Relaxed structures: WMoN

Shear strain was applied to WMoN between [010] and [100]. The strain is the decrease of the right angle between them, in hundredths of a radian. Indices refer to the conventional cell of the ordered crystal (P2/m). On the hexagonal axes of the simpler crystal in which Mo and W aren't told apart, [010] is of the type <11-20> and [100] is of the type <10-10>. Only the atoms relaxed in the strained cells.

WMoN (P2/m), relaxed in r2SCAN (our DFT code):
{"group": "P2/m", "cell": {"a": 4.991, "b": 2.872, "c": 5.296, "beta": 108.42}, "sites": [["Mo", "2m", 0.2432, 0, 0.7246], ["N", "1a", 0, 0, 0], ["N", "1e", 0.5, 0.5, 0], ["W", "2n", 0.2604, 0.5, 0.2712]]}

WMoN (P2/m), relaxed in RPBE (our DFT code):
{"group": "P2/m", "cell": {"a": 5.045, "b": 2.905, "c": 5.315, "beta": 108.51}, "sites": [["Mo", "2m", 0.2436, 0, 0.7255], ["N", "1a", 0, 0, 0], ["N", "1e", 0.5, 0.5, 0], ["W", "2n", 0.2599, 0.5, 0.2709]]}

WMoN (P2/m), relaxed in WC (SIESTA):
{"group": "P2/m", "cell": {"a": 5.001, "b": 2.882, "c": 5.262, "beta": 108.51}, "sites": [["Mo", "2m", 0.2436, 0, 0.7257], ["N", "1a", 0, 0, 0], ["N", "1e", 0.5, 0.5, 0], ["W", "2n", 0.2597, 0.5, 0.2717]]}

WMoN (P2/m), +1.5% shear strain between [010] and [100], relaxed in r2SCAN (our DFT code):
{"group": "P-1", "cell": {"a": 2.872, "b": 4.991, "c": 5.296, "alpha": 71.57, "beta": 89.73, "gamma": 89.14}, "sites": [["Mo", "2i", 0.0037, 0.243, 0.2754], ["N", "1a", 0, 0, 0], ["N", "1e", 0.5, 0.5, 0], ["W", "2i", 0.4963, 0.2606, 0.7288]]}

WMoN (P2/m), +1.5% shear strain between [010] and [100], relaxed in PBE (VASP):
{"group": "P-1", "cell": {"a": 2.895, "b": 5.03, "c": 5.295, "alpha": 71.49, "beta": 89.73, "gamma": 89.14}, "sites": [["Mo", "2i", 0.0035, 0.2434, 0.2741], ["N", "1a", 0, 0, 0], ["N", "1e", 0.5, 0.5, 0], ["W", "2i", 0.4966, 0.26, 0.7286]]}

WMoN (P2/m), +1.5% shear strain between [010] and [100], relaxed in RPBE (our DFT code):
{"group": "P-1", "cell": {"a": 2.905, "b": 5.046, "c": 5.315, "alpha": 71.49, "beta": 89.73, "gamma": 89.14}, "sites": [["Mo", "2i", 0.0035, 0.2434, 0.2746], ["N", "1a", 0, 0, 0], ["N", "1e", 0.5, 0.5, 0], ["W", "2i", 0.4966, 0.2601, 0.729]]}

WMoN (P2/m), +1.5% shear strain between [010] and [100], relaxed in WC (SIESTA):
{"group": "P-1", "cell": {"a": 2.882, "b": 5.002, "c": 5.262, "alpha": 71.5, "beta": 89.73, "gamma": 89.14}, "sites": [["Mo", "2i", 0.0038, 0.2435, 0.2743], ["N", "1a", 0, 0, 0], ["N", "1e", 0.5, 0.5, 0], ["W", "2i", 0.4965, 0.2598, 0.7284]]}

WMoN (P2/m), +3% shear strain between [010] and [100], relaxed in r2SCAN (our DFT code):
{"group": "P-1", "cell": {"a": 2.873, "b": 4.992, "c": 5.296, "alpha": 71.57, "beta": 89.46, "gamma": 88.28}, "sites": [["Mo", "2i", 0.0079, 0.2426, 0.2755], ["N", "1a", 0, 0, 0], ["N", "1e", 0.5, 0.5, 0], ["W", "2i", 0.4921, 0.2611, 0.7287]]}

WMoN (P2/m), +3% shear strain between [010] and [100], relaxed in PBE (VASP):
{"group": "P-1", "cell": {"a": 2.896, "b": 5.03, "c": 5.295, "alpha": 71.49, "beta": 89.45, "gamma": 88.28}, "sites": [["Mo", "2i", 0.0071, 0.2432, 0.2742], ["N", "1a", 0, 0, 0], ["N", "1e", 0.5, 0.5, 0], ["W", "2i", 0.4932, 0.2603, 0.7285]]}

WMoN (P2/m), +3% shear strain between [010] and [100], relaxed in RPBE (our DFT code):
{"group": "P-1", "cell": {"a": 2.905, "b": 5.046, "c": 5.315, "alpha": 71.49, "beta": 89.45, "gamma": 88.28}, "sites": [["Mo", "2i", 0.007, 0.2431, 0.2746], ["N", "1a", 0, 0, 0], ["N", "1e", 0.5, 0.5, 0], ["W", "2i", 0.4932, 0.2605, 0.729]]}

WMoN (P2/m), +3% shear strain between [010] and [100], relaxed in WC (SIESTA):
{"group": "P-1", "cell": {"a": 2.882, "b": 5.002, "c": 5.262, "alpha": 71.5, "beta": 89.45, "gamma": 88.28}, "sites": [["Mo", "2i", 0.0074, 0.2433, 0.2744], ["N", "1a", 0, 0, 0], ["N", "1e", 0.5, 0.5, 0], ["W", "2i", 0.4929, 0.2601, 0.7283]]}

WMoN (P2/m), +4.5% shear strain between [010] and [100], relaxed in r2SCAN (our DFT code):
{"group": "P-1", "cell": {"a": 2.873, "b": 4.992, "c": 5.296, "alpha": 71.56, "beta": 89.19, "gamma": 87.42}, "sites": [["Mo", "2i", 0.0118, 0.2422, 0.2756], ["N", "1a", 0, 0, 0], ["N", "1e", 0.5, 0.5, 0], ["W", "2i", 0.4883, 0.2616, 0.7286]]}

WMoN (P2/m), +4.5% shear strain between [010] and [100], relaxed in PBE (VASP):
{"group": "P-1", "cell": {"a": 2.896, "b": 5.031, "c": 5.296, "alpha": 71.48, "beta": 89.18, "gamma": 87.42}, "sites": [["Mo", "2i", 0.0105, 0.2429, 0.2742], ["N", "1a", 0, 0, 0], ["N", "1e", 0.5, 0.5, 0], ["W", "2i", 0.49, 0.2608, 0.7285]]}

WMoN (P2/m), +4.5% shear strain between [010] and [100], relaxed in RPBE (our DFT code):
{"group": "P-1", "cell": {"a": 2.905, "b": 5.047, "c": 5.315, "alpha": 71.49, "beta": 89.18, "gamma": 87.42}, "sites": [["Mo", "2i", 0.0104, 0.2427, 0.2747], ["N", "1a", 0, 0, 0], ["N", "1e", 0.5, 0.5, 0], ["W", "2i", 0.4901, 0.261, 0.7289]]}

WMoN (P2/m), +4.5% shear strain between [010] and [100], relaxed in WC (SIESTA):
{"group": "P-1", "cell": {"a": 2.883, "b": 5.003, "c": 5.262, "alpha": 71.5, "beta": 89.18, "gamma": 87.42}, "sites": [["Mo", "2i", 0.0108, 0.2429, 0.2744], ["N", "1a", 0, 0, 0], ["N", "1e", 0.5, 0.5, 0], ["W", "2i", 0.4896, 0.2605, 0.7282]]}
